Relaxed structures: MgYRh

In MgYRh, one Y atom in 9 was replaced by Zr or Hf. All runs used one cell of 27 atoms, in which the atoms and the lattice relaxed.

MgYRh (P31m), relaxed in r2SCAN:
{"group": "P31m", "cell": {"a": 7.289, "c": 4.024}, "sites": [["Mg", "3c", 0, 0.2426, 0.4999], ["Rh", "1a", 0, 0, 0.9997], ["Rh", "2b", "1/3", "2/3", 0.5008], ["Y", "3c", 0, 0.5877, 0.9997]]}

MgYRh (P31m), relaxed in PBEsol:
{"group": "P31m", "cell": {"a": 7.229, "c": 3.988}, "sites": [["Mg", "3c", 0, 0.7556, 0.5002], ["Rh", "1a", 0, 0, 0.0004], ["Rh", "2b", "1/3", "2/3", 0.4992], ["Y", "3c", 0, 0.4115, 0.0002]]}

Zr substituting for Y in MgYRh (P31m), 1 in 9, relaxed in r2SCAN:
27
Lattice="3.652 -6.3254 -3.9884 -7.2677 0.0193 -3.9859 3.6172 6.3037 -3.9859" pbc="T T T"
Mg -0.896 1.551 -10.038
Mg -0.877 -1.552 -9.94
Mg 1.782 -0.016 -9.94
Y -2.112 -3.724 -7.96
Y -3.004 0.018 -7.99
Rh -0.021 0.036 -7.994
Y 4.281 -0.033 -7.96
Y 1.486 2.611 -7.99
Y -2.139 3.705 -7.995
Rh -3.61 6.253 -7.956
Y 1.519 -2.63 -7.937
Rh -3.724 -2.109 -6.127
Rh 3.688 2.17 -6.127
Mg -0.878 -1.525 -5.993
Mg 1.759 -0.002 -5.993
Mg -0.885 1.533 -5.97
Rh -3.644 2.105 -5.966
Rh -0.001 4.209 -5.966
Rh 0.091 -4.145 -5.843
Rh 3.544 -2.151 -5.843
Zr 1.467 -2.541 -4.003
Rh 0.03 -0.053 -3.986
Y -2.999 0.01 -3.985
Y 1.491 2.602 -3.985
Mg -0.868 -1.54 -2.008
Mg 1.768 -0.018 -2.008
Mg -0.88 1.525 -1.932

Zr substituting for Y in MgYRh (P31m), 1 in 9, relaxed in PBEsol:
27
Lattice="3.6272 -6.2825 -3.9471 -7.2132 0.0219 -3.9442 3.5876 6.2577 -3.9442" pbc="T T T"
Mg -0.896 1.551 -9.934
Mg -0.879 -1.555 -9.834
Mg 1.786 -0.016 -9.834
Y -2.094 -3.709 -7.875
Y 1.504 -2.604 -7.851
Y -2.974 0.026 -7.909
Rh -0.021 0.037 -7.911
Y 4.259 -0.041 -7.875
Y 1.465 2.588 -7.909
Y -2.128 3.685 -7.911
Rh -3.586 6.211 -7.871
Rh -3.687 -2.089 -6.063
Rh 3.653 2.149 -6.063
Mg -0.883 -1.525 -5.933
Mg 1.762 0.003 -5.933
Mg -0.886 1.535 -5.905
Rh -3.614 2.093 -5.902
Rh -0.006 4.177 -5.902
Rh 0.085 -4.121 -5.785
Rh 3.526 -2.134 -5.785
Zr 1.455 -2.52 -3.963
Rh 0.029 -0.05 -3.946
Y -2.97 0.01 -3.941
Y 1.476 2.577 -3.941
Mg -0.869 -1.541 -1.986
Mg 1.769 -0.018 -1.986
Mg -0.879 1.522 -1.914

Hf substituting for Y in MgYRh (P31m), 1 in 9, relaxed in r2SCAN:
27
Lattice="3.6507 -6.3232 -3.9915 -7.2585 0.022 -3.9871 3.6102 6.2971 -3.9871" pbc="T T T"
Mg -0.896 1.552 -10.05
Mg -0.881 -1.553 -9.938
Mg 1.785 -0.013 -9.938
Y -2.108 -3.725 -7.965
Y -3.008 0.02 -7.995
Rh -0.026 0.044 -8.002
Y 4.28 -0.037 -7.965
Y 1.486 2.615 -7.995
Y -2.137 3.702 -7.992
Rh -3.601 6.237 -7.951
Y 1.514 -2.622 -7.939
Rh -3.745 -2.116 -6.157
Rh 3.705 2.185 -6.157
Mg -0.882 -1.523 -6.007
Mg 1.76 0.003 -6.007
Mg -0.882 1.528 -5.969
Rh -3.637 2.104 -5.96
Rh -0.003 4.202 -5.96
Rh 0.119 -4.125 -5.829
Rh 3.513 -2.165 -5.829
Hf 1.455 -2.52 -4.012
Rh 0.05 -0.086 -3.992
Y -2.997 0.006 -3.983
Y 1.494 2.599 -3.983
Mg -0.866 -1.541 -2.005
Mg 1.767 -0.021 -2.005
Mg -0.875 1.515 -1.929

Hf substituting for Y in MgYRh (P31m), 1 in 9, relaxed in PBEsol:
27
Lattice="3.6267 -6.2816 -3.9494 -7.2054 0.0252 -3.9454 3.5809 6.2526 -3.9454" pbc="T T T"
Mg -0.896 1.552 -9.943
Mg -0.883 -1.556 -9.832
Mg 1.789 -0.013 -9.832
Y -2.092 -3.71 -7.88
Y 1.5 -2.598 -7.852
Y -2.977 0.029 -7.913
Rh -0.026 0.044 -7.917
Y 4.259 -0.044 -7.88
Y 1.464 2.593 -7.913
Y -2.127 3.683 -7.909
Rh -3.58 6.2 -7.867
Rh -3.705 -2.094 -6.088
Rh 3.666 2.161 -6.088
Mg -0.889 -1.524 -5.946
Mg 1.764 0.008 -5.946
Mg -0.884 1.53 -5.903
Rh -3.609 2.094 -5.897
Rh -0.008 4.172 -5.897
Rh 0.106 -4.105 -5.773
Rh 3.502 -2.145 -5.773
Hf 1.445 -2.503 -3.971
Rh 0.047 -0.081 -3.953
Y -2.969 0.006 -3.941
Y 1.479 2.574 -3.941
Mg -0.867 -1.541 -1.983
Mg 1.768 -0.019 -1.983
Mg -0.874 1.513 -1.914
